Relaxed structures: Zr6GeBi2

Superlattices of Zr6GeBi2 and Hf6GeBi2 were built with (0001) interfaces. Each has n planes of Zr and then n of Hf, and n was varied. Indices refer to the conventional cell of the ordered crystal (P-6). Each stands free: its atoms and lattice relaxed, so the two kinds of layer share one in-plane lattice. The two pure crystals are given unstrained, in the same structure.

Zr6GeBi2 (P-6), relaxed in GAM (VASP) (doubtful: it relaxed to a cell whose proportions differ from the given one's by over 8%):
{"group": "P-6", "cell": {"a": 8.029, "c": 3.703}, "sites": [["Bi", "1d", "1/3", "2/3", 0.5], ["Bi", "1e", "2/3", "1/3", 0], ["Ge", "1b", 0, 0, 0.5], ["Zr", "3j", 0.0483, 0.2952, 0], ["Zr", "3k", 0.3846, 0.3242, 0.5]]}

Hf3Zr3GeBi2 (P-6), 1 + 1 superlattice, relaxed in PBEsol (GPAW):
{"group": "P-6", "cell": {"a": 7.818, "c": 3.725}, "sites": [["Bi", "1a", 0, 0, 0], ["Bi", "1d", "1/3", "2/3", 0.5], ["Ge", "1f", "2/3", "1/3", 0.5], ["Hf", "3j", 0.4275, 0.3868, 0], ["Zr", "3k", 0.2814, 0.01, 0.5]]}

Hf3Zr3GeBi2 (P-6), 1 + 1 superlattice, relaxed in GAM (VASP) (doubtful: it relaxed to a cell whose proportions differ from the given one's by over 8%):
{"group": "P-6", "cell": {"a": 8.104, "c": 3.582}, "sites": [["Bi", "1a", 0, 0, 0], ["Bi", "1d", "1/3", "2/3", 0.5], ["Ge", "1f", "2/3", "1/3", 0.5], ["Hf", "3j", 0.4195, 0.3738, 0], ["Zr", "3k", 0.2861, 0.0074, 0.5]]}

Hf3Zr3GeBi2 (P3), 2 + 2 superlattice, relaxed in PBEsol (GPAW):
{"group": "P3", "cell": {"a": 7.738, "c": 7.584}, "sites": [["Bi", "1b", "1/3", "2/3", 0.0013], ["Bi", "1b", "1/3", "2/3", 0.499], ["Bi", "1c", "2/3", "1/3", 0.2451], ["Bi", "1c", "2/3", "1/3", 0.7548], ["Ge", "1a", 0, 0, 0.2525], ["Ge", "1a", 0, 0, 0.7475], ["Hf", "3d", 0.0662, 0.3846, 0.2488], ["Hf", "3d", 0.2932, 0.2377, 0.001], ["Zr", "3d", 0.0664, 0.3874, 0.7515], ["Zr", "3d", 0.305, 0.2434, 0.4986]]}

Hf3Zr3GeBi2 (P3), 2 + 2 superlattice, relaxed in GAM (VASP) (doubtful: it relaxed to a cell whose proportions differ from the given one's by over 8%):
{"group": "P3", "cell": {"a": 8.075, "c": 7.198}, "sites": [["Bi", "1b", "1/3", "2/3", 0.0015], ["Bi", "1b", "1/3", "2/3", 0.4986], ["Bi", "1c", "2/3", "1/3", 0.2479], ["Bi", "1c", "2/3", "1/3", 0.7523], ["Ge", "1a", 0, 0, 0.2503], ["Ge", "1a", 0, 0, 0.7496], ["Hf", "3d", 0.0561, 0.3789, 0.2482], ["Hf", "3d", 0.2892, 0.2474, 0.0014], ["Zr", "3d", 0.0569, 0.382, 0.7519], ["Zr", "3d", 0.2933, 0.2491, 0.4984]]}

Hf6GeBi2 (P-6), relaxed in PBEsol (GPAW):
{"group": "P-6", "cell": {"a": 7.777, "c": 3.711}, "sites": [["Bi", "1d", "1/3", "2/3", 0.5], ["Bi", "1e", "2/3", "1/3", 0], ["Ge", "1b", 0, 0, 0.5], ["Hf", "3j", 0.055, 0.295, 0], ["Hf", "3k", 0.3838, 0.3206, 0.5]]}

Hf6GeBi2 (P-6), relaxed in GAM (VASP) (doubtful: it relaxed to a cell whose proportions differ from the given one's by over 8%):
{"group": "P-6", "cell": {"a": 8.058, "c": 3.552}, "sites": [["Bi", "1d", "1/3", "2/3", 0.5], ["Bi", "1e", "2/3", "1/3", 0], ["Ge", "1b", 0, 0, 0.5], ["Hf", "3j", 0.0416, 0.2903, 0], ["Hf", "3k", 0.3787, 0.3235, 0.5]]}
